Relaxed structures: Ce5Fe2B6

One point defect at a time was put into Ce5Fe2B6: Ce vacancy (14-fold site); Ce vacancy (17-fold site). The perfect cell has 52 atoms. Its lattice was held, and the atoms relaxed.

Ce5Fe2B6 (R-3m), relaxed in r2SCAN+rVV10 (doubtful: this method may have relaxed the cell to another structure than the given one):
{"group": "R-3m", "cell": {"a": 5.364, "c": 20.847}, "sites": [["B", "18g", 0, 0.3313, 0.5], ["Ce", "3a", 0, 0, 0], ["Ce", "6c", 0, 0, 0.2672], ["Ce", "6c", 0, 0, 0.4001], ["Fe", "6c", 0, 0, 0.1106]]}

A neutral Ce vacancy (14-fold site) in Ce5Fe2B6 (R-3m), 52-atom cell, relaxed in r2SCAN (doubtful: this method may have relaxed the cell to another structure than the given one):
{"group": "R-3m", "cell": {"a": 10.771, "c": 20.909}, "sites": [["B", "18g", 0, 0.1662, 0.5], ["B", "18g", 0, 0.3338, 0.5], ["B", "36i", 0.0018, 0.1681, 0.8264], ["Ce", "6c", 0, 0, 0.2709], ["Ce", "6c", 0, 0, 0.4023], ["Ce", "9e", 0, 0.5, 0], ["Ce", "18h", 0.0209, 0.5105, 0.7365], ["Ce", "18h", 0.0246, 0.5123, 0.5976], ["Fe", "6c", 0, 0, 0.1246], ["Fe", "18h", 0.0027, 0.5014, 0.109]]}

A neutral Ce vacancy (14-fold site) in Ce5Fe2B6 (R-3m), 52-atom cell, relaxed in PBEsol (doubtful: this method may have relaxed the cell to another structure than the given one):
{"group": "R-3m", "cell": {"a": 10.669, "c": 20.701}, "sites": [["B", "18g", 0, 0.166, 0.5], ["B", "18g", 0, 0.3342, 0.5], ["B", "36i", 0.002, 0.1682, 0.8274], ["Ce", "6c", 0, 0, 0.2702], ["Ce", "6c", 0, 0, 0.4022], ["Ce", "9e", 0, 0.5, 0], ["Ce", "18h", 0.0189, 0.5094, 0.7357], ["Ce", "18h", 0.0223, 0.5111, 0.5983], ["Fe", "6c", 0, 0, 0.1226], ["Fe", "18h", 0.0024, 0.5012, 0.1093]]}

A neutral Ce vacancy (14-fold site) in Ce5Fe2B6 (R-3m), 52-atom cell, relaxed in r2SCAN+rVV10 (doubtful: this method may have relaxed the cell to another structure than the given one):
{"group": "R-3m", "cell": {"a": 10.729, "c": 20.847}, "sites": [["B", "18g", 0, 0.1662, 0.5], ["B", "18g", 0, 0.3339, 0.5], ["B", "36i", 0.0019, 0.1682, 0.8266], ["Ce", "6c", 0, 0, 0.2709], ["Ce", "6c", 0, 0, 0.4021], ["Ce", "9e", 0, 0.5, 0], ["Ce", "18h", 0.0208, 0.5104, 0.736], ["Ce", "18h", 0.0244, 0.5122, 0.5981], ["Fe", "6c", 0, 0, 0.124], ["Fe", "18h", 0.0027, 0.5014, 0.1089]]}

A neutral Ce vacancy (17-fold site) in Ce5Fe2B6 (R-3m), 52-atom cell, relaxed in r2SCAN (doubtful: this method may have relaxed the cell to another structure than the given one):
{"group": "R3m", "cell": {"a": 10.771, "c": 20.909}, "sites": [["B", "18c", 0.0004, 0.166, 0.0006], ["B", "18c", 0.0008, 0.1683, 0.3353], ["B", "18c", 0.0014, 0.3338, 0.3331], ["B", "18c", 0.1659, 0.0006, 0.6657], ["Ce", "3a", 0, 0, 0.1017], ["Ce", "3a", 0, 0, 0.233], ["Ce", "3a", 0, 0, 0.4994], ["Ce", "3a", 0, 0, 0.9059], ["Ce", "9b", 0.0058, 0.5029, 0.7668], ["Ce", "9b", 0.0074, 0.5037, 0.901], ["Ce", "9b", 0.0122, 0.5061, 0.4946], ["Ce", "9b", 0.1673, 0.3347, 0.5673], ["Ce", "9b", 0.1751, 0.3503, 0.4303], ["Fe", "3a", 0, 0, 0.3902], ["Fe", "3a", 0, 0, 0.6093], ["Fe", "9b", 0.0017, 0.5009, 0.6125], ["Fe", "9b", 0.1671, 0.3341, 0.7225]]}

A neutral Ce vacancy (17-fold site) in Ce5Fe2B6 (R-3m), 52-atom cell, relaxed in PBEsol (doubtful: this method may have relaxed the cell to another structure than the given one):
{"group": "R3m", "cell": {"a": 10.669, "c": 20.701}, "sites": [["B", "18c", 0.0003, 0.1658, 0.0001], ["B", "18c", 0.0011, 0.1684, 0.3346], ["B", "18c", 0.0016, 0.3339, 0.333], ["B", "18c", 0.1664, 0.0009, 0.6668], ["Ce", "3a", 0, 0, 0.1008], ["Ce", "3a", 0, 0, 0.2329], ["Ce", "3a", 0, 0, 0.4999], ["Ce", "3a", 0, 0, 0.9045], ["Ce", "9b", 0.0017, 0.5008, 0.2337], ["Ce", "9b", 0.0039, 0.5019, 0.9009], ["Ce", "9b", 0.0039, 0.502, 0.7666], ["Ce", "9b", 0.01, 0.505, 0.4967], ["Ce", "9b", 0.1724, 0.3449, 0.4313], ["Fe", "3a", 0, 0, 0.3897], ["Fe", "3a", 0, 0, 0.6101], ["Fe", "9b", 0.0011, 0.5006, 0.6114], ["Fe", "9b", 0.1675, 0.335, 0.7224]]}

A neutral Ce vacancy (17-fold site) in Ce5Fe2B6 (R-3m), 52-atom cell, relaxed in r2SCAN+rVV10 (doubtful: this method may have relaxed the cell to another structure than the given one):
{"group": "R3m", "cell": {"a": 10.729, "c": 20.847}, "sites": [["B", "18c", 0.0003, 0.1659, 0.0004], ["B", "18c", 0.0008, 0.1683, 0.3352], ["B", "18c", 0.0014, 0.3338, 0.333], ["B", "18c", 0.166, 0.0007, 0.6661], ["Ce", "3a", 0, 0, 0.1017], ["Ce", "3a", 0, 0, 0.2328], ["Ce", "3a", 0, 0, 0.4994], ["Ce", "3a", 0, 0, 0.9051], ["Ce", "9b", 0.0059, 0.5029, 0.7669], ["Ce", "9b", 0.0068, 0.5034, 0.9008], ["Ce", "9b", 0.0121, 0.5061, 0.4952], ["Ce", "9b", 0.1669, 0.3338, 0.5669], ["Ce", "9b", 0.1747, 0.3494, 0.4308], ["Fe", "3a", 0, 0, 0.3903], ["Fe", "3a", 0, 0, 0.6093], ["Fe", "9b", 0.0016, 0.5008, 0.6119], ["Fe", "9b", 0.1672, 0.3344, 0.7226]]}
